Relaxed structures: HgZnS2

Biaxial strain was applied to HgZnS2 in the (11-20) plane. Positive strain is tensile. Indices refer to the conventional cell of the ordered crystal (P3m1). The atoms and the rest of the lattice relaxed, so that the only stress is the imposed one.

HgZnS2 (P3m1), relaxed in r2SCAN (VASP):
{"group": "P3m1", "cell": {"a": 3.972, "c": 33.189}, "sites": [["Hg", "1a", 0, 0, 0.2143], ["Hg", "1a", 0, 0, 0.8885], ["Hg", "1b", "1/3", "2/3", 0.5059], ["Hg", "1b", "1/3", "2/3", 0.997], ["Hg", "1c", "2/3", "1/3", 0.1056], ["S", "1a", 0, 0, 0.2905], ["S", "1a", 0, 0, 0.6732], ["S", "1a", 0, 0, 0.9641], ["S", "1b", "1/3", "2/3", 0.0726], ["S", "1b", "1/3", "2/3", 0.3819], ["S", "1b", "1/3", "2/3", 0.5819], ["S", "1b", "1/3", "2/3", 0.8559], ["S", "1c", "2/3", "1/3", 0.1813], ["S", "1c", "2/3", "1/3", 0.4731], ["S", "1c", "2/3", "1/3", 0.7649], ["Zn", "1a", 0, 0, 0.6031], ["Zn", "1b", "1/3", "2/3", 0.3118], ["Zn", "1b", "1/3", "2/3", 0.7863], ["Zn", "1c", "2/3", "1/3", 0.4034], ["Zn", "1c", "2/3", "1/3", 0.6949]]}

HgZnS2 (P3m1), +1% biaxial strain in the (11-20) plane, relaxed in r2SCAN (VASP):
{"group": "Cm", "cell": {"a": 6.953, "b": 3.929, "c": 33.526, "beta": 90.0}, "sites": [["Hg", "2a", 0.0011, 0, 0.7856], ["Hg", "2a", 0.1589, 0.5, 0.0028], ["Hg", "2a", 0.172, 0.5, 0.494], ["Hg", "2a", 0.3296, 0, 0.8943], ["Hg", "2a", 0.4875, 0.5, 0.1113], ["S", "2a", 0.0018, 0, 0.7098], ["S", "2a", 0.0049, 0, 0.3269], ["S", "2a", 0.1586, 0.5, 0.9276], ["S", "2a", 0.1595, 0.5, 0.1442], ["S", "2a", 0.1724, 0.5, 0.6184], ["S", "2a", 0.1728, 0.5, 0.4183], ["S", "2a", 0.3301, 0, 0.819], ["S", "2a", 0.3342, 0, 0.2352], ["S", "2a", 0.3433, 0, 0.5271], ["S", "2a", 0.4879, 0.5, 0.036], ["Zn", "2a", 0.004, 0, 0.3966], ["Zn", "2a", 0.166, 0.5, 0.2134], ["Zn", "2a", 0.1706, 0.5, 0.6881], ["Zn", "2a", 0.3371, 0, 0.3048], ["Zn", "2a", 0.3411, 0, 0.5966]]}

HgZnS2 (P3m1), +1% biaxial strain in the (11-20) plane, relaxed in LDA (VASP):
{"group": "Cm", "cell": {"a": 6.834, "b": 3.863, "c": 32.992, "beta": 90.0}, "sites": [["Hg", "2a", 0.0023, 0, 0.7853], ["Hg", "2a", 0.1606, 0.5, 0.0026], ["Hg", "2a", 0.1707, 0.5, 0.4939], ["Hg", "2a", 0.3343, 0, 0.894], ["Hg", "2a", 0.4929, 0.5, 0.1113], ["S", "2a", 0.0002, 0, 0.7096], ["S", "2a", 0.0019, 0, 0.3269], ["S", "2a", 0.163, 0.5, 0.1444], ["S", "2a", 0.1631, 0.5, 0.9276], ["S", "2a", 0.1701, 0.5, 0.6182], ["S", "2a", 0.1713, 0.5, 0.4182], ["S", "2a", 0.3315, 0, 0.8189], ["S", "2a", 0.3324, 0, 0.2353], ["S", "2a", 0.3417, 0, 0.527], ["S", "2a", 0.4903, 0.5, 0.0361], ["Zn", "2a", 0.0023, 0, 0.3969], ["Zn", "2a", 0.1637, 0.5, 0.2139], ["Zn", "2a", 0.1689, 0.5, 0.6881], ["Zn", "2a", 0.3332, 0, 0.3052], ["Zn", "2a", 0.3389, 0, 0.5966]]}

HgZnS2 (P3m1), +2% biaxial strain in the (11-20) plane, relaxed in r2SCAN (VASP):
{"group": "Cm", "cell": {"a": 7.022, "b": 3.892, "c": 33.858, "beta": 90.0}, "sites": [["Hg", "2a", 0.0045, 0, 0.7856], ["Hg", "2a", 0.154, 0.5, 0.0027], ["Hg", "2a", 0.178, 0.5, 0.4938], ["Hg", "2a", 0.3288, 0, 0.8942], ["Hg", "2a", 0.4769, 0.5, 0.111], ["S", "2a", 0.0034, 0, 0.7102], ["S", "2a", 0.0051, 0, 0.327], ["S", "2a", 0.1528, 0.5, 0.1443], ["S", "2a", 0.154, 0.5, 0.9278], ["S", "2a", 0.1777, 0.5, 0.6187], ["S", "2a", 0.1799, 0.5, 0.4184], ["S", "2a", 0.3296, 0, 0.8193], ["S", "2a", 0.3302, 0, 0.2354], ["S", "2a", 0.3529, 0, 0.5272], ["S", "2a", 0.479, 0.5, 0.0361], ["Zn", "2a", 0.01, 0, 0.3963], ["Zn", "2a", 0.1598, 0.5, 0.2131], ["Zn", "2a", 0.1736, 0.5, 0.6881], ["Zn", "2a", 0.335, 0, 0.3046], ["Zn", "2a", 0.348, 0, 0.5963]]}

HgZnS2 (P3m1), +2% biaxial strain in the (11-20) plane, relaxed in LDA (VASP):
{"group": "Cm", "cell": {"a": 6.901, "b": 3.824, "c": 33.319, "beta": 90.0}, "sites": [["Hg", "2a", 0.0043, 0, 0.7853], ["Hg", "2a", 0.1589, 0.5, 0.0023], ["Hg", "2a", 0.1726, 0.5, 0.4938], ["Hg", "2a", 0.3344, 0, 0.8938], ["Hg", "2a", 0.4858, 0.5, 0.1109], ["S", "2a", 0.0036, 0, 0.3271], ["S", "2a", 0.1594, 0.5, 0.9277], ["S", "2a", 0.1597, 0.5, 0.1444], ["S", "2a", 0.1723, 0.5, 0.6185], ["S", "2a", 0.1757, 0.5, 0.4185], ["S", "2a", 0.3297, 0, 0.8191], ["S", "2a", 0.3324, 0, 0.2355], ["S", "2a", 0.3475, 0, 0.5272], ["S", "2a", 0.4846, 0.5, 0.0362], ["S", "2a", 0.4994, 0.5, 0.71], ["Zn", "2a", 0.005, 0, 0.3967], ["Zn", "2a", 0.1621, 0.5, 0.2136], ["Zn", "2a", 0.1698, 0.5, 0.688], ["Zn", "2a", 0.3331, 0, 0.305], ["Zn", "2a", 0.3429, 0, 0.5964]]}

HgZnS2 (P3m1), +3% biaxial strain in the (11-20) plane, relaxed in r2SCAN (VASP):
{"group": "Cm", "cell": {"a": 7.091, "b": 3.857, "c": 34.19, "beta": 90.0}, "sites": [["Hg", "2a", 0.0075, 0, 0.7856], ["Hg", "2a", 0.1493, 0.5, 0.0025], ["Hg", "2a", 0.1821, 0.5, 0.4937], ["Hg", "2a", 0.3285, 0, 0.8941], ["Hg", "2a", 0.4696, 0.5, 0.1108], ["S", "2a", 0.0046, 0, 0.7104], ["S", "2a", 0.0061, 0, 0.3272], ["S", "2a", 0.1487, 0.5, 0.1443], ["S", "2a", 0.1501, 0.5, 0.9279], ["S", "2a", 0.1813, 0.5, 0.6189], ["S", "2a", 0.1842, 0.5, 0.4186], ["S", "2a", 0.3283, 0, 0.2355], ["S", "2a", 0.329, 0, 0.8194], ["S", "2a", 0.3603, 0, 0.5274], ["S", "2a", 0.4711, 0.5, 0.0362], ["Zn", "2a", 0.0133, 0, 0.3961], ["Zn", "2a", 0.1565, 0.5, 0.2128], ["Zn", "2a", 0.1757, 0.5, 0.688], ["Zn", "2a", 0.3345, 0, 0.3045], ["Zn", "2a", 0.3527, 0, 0.5961]]}

HgZnS2 (P3m1), +3% biaxial strain in the (11-20) plane, relaxed in LDA (VASP):
{"group": "Cm", "cell": {"a": 6.969, "b": 3.786, "c": 33.646, "beta": 90.0}, "sites": [["Hg", "2a", 0.0068, 0, 0.7852], ["Hg", "2a", 0.1474, 0.5, 0.0021], ["Hg", "2a", 0.1824, 0.5, 0.4937], ["Hg", "2a", 0.3281, 0, 0.8937], ["Hg", "2a", 0.4727, 0.5, 0.1107], ["S", "2a", 0.0044, 0, 0.7102], ["S", "2a", 0.0063, 0, 0.3273], ["S", "2a", 0.1498, 0.5, 0.9279], ["S", "2a", 0.1507, 0.5, 0.1444], ["S", "2a", 0.1811, 0.5, 0.6187], ["S", "2a", 0.1832, 0.5, 0.4188], ["S", "2a", 0.3284, 0, 0.8193], ["S", "2a", 0.3295, 0, 0.2356], ["S", "2a", 0.3606, 0, 0.5273], ["S", "2a", 0.4699, 0.5, 0.0363], ["Zn", "2a", 0.0109, 0, 0.3965], ["Zn", "2a", 0.1571, 0.5, 0.2133], ["Zn", "2a", 0.1767, 0.5, 0.6878], ["Zn", "2a", 0.3339, 0, 0.3048], ["Zn", "2a", 0.3535, 0, 0.5962]]}

HgZnS2 (P3m1), +3% biaxial strain in the (11-20) plane, other dimensions held, relaxed in r2SCAN (VASP):
{"group": "Cm", "cell": {"a": 7.091, "b": 3.975, "c": 34.19, "beta": 90.0}, "sites": [["Hg", "2a", 0.0025, 0, 0.7864], ["Hg", "2a", 0.1606, 0.5, 0.003], ["Hg", "2a", 0.1721, 0.5, 0.4942], ["Hg", "2a", 0.3323, 0, 0.8948], ["Hg", "2a", 0.4884, 0.5, 0.1112], ["S", "2a", 0.0045, 0, 0.3268], ["S", "2a", 0.1599, 0.5, 0.9276], ["S", "2a", 0.1611, 0.5, 0.1437], ["S", "2a", 0.1695, 0.5, 0.6187], ["S", "2a", 0.1753, 0.5, 0.4185], ["S", "2a", 0.3303, 0, 0.8193], ["S", "2a", 0.3335, 0, 0.235], ["S", "2a", 0.3442, 0, 0.5269], ["S", "2a", 0.4882, 0.5, 0.0358], ["S", "2a", 0.4987, 0.5, 0.7105], ["Zn", "2a", 0.0077, 0, 0.3962], ["Zn", "2a", 0.1649, 0.5, 0.2127], ["Zn", "2a", 0.1662, 0.5, 0.6882], ["Zn", "2a", 0.3363, 0, 0.3044], ["Zn", "2a", 0.3373, 0, 0.5961]]}

HgZnS2 (P3m1), +3% biaxial strain in the (11-20) plane, other dimensions held, relaxed in LDA (VASP):
{"group": "Cm", "cell": {"a": 6.969, "b": 3.906, "c": 33.646, "beta": 90.0}, "sites": [["Hg", "2a", 0.0034, 0, 0.7862], ["Hg", "2a", 0.1597, 0.5, 0.0026], ["Hg", "2a", 0.1711, 0.5, 0.4944], ["Hg", "2a", 0.3332, 0, 0.8944], ["Hg", "2a", 0.4904, 0.5, 0.1109], ["S", "2a", 0.0004, 0, 0.7104], ["S", "2a", 0.0027, 0, 0.3269], ["S", "2a", 0.1609, 0.5, 0.9276], ["S", "2a", 0.162, 0.5, 0.1435], ["S", "2a", 0.1706, 0.5, 0.6186], ["S", "2a", 0.1727, 0.5, 0.4187], ["S", "2a", 0.3312, 0, 0.8193], ["S", "2a", 0.333, 0, 0.235], ["S", "2a", 0.3435, 0, 0.527], ["S", "2a", 0.4879, 0.5, 0.0357], ["Zn", "2a", 0.0038, 0, 0.3967], ["Zn", "2a", 0.1643, 0.5, 0.2129], ["Zn", "2a", 0.169, 0.5, 0.6883], ["Zn", "2a", 0.334, 0, 0.3046], ["Zn", "2a", 0.3394, 0, 0.5964]]}
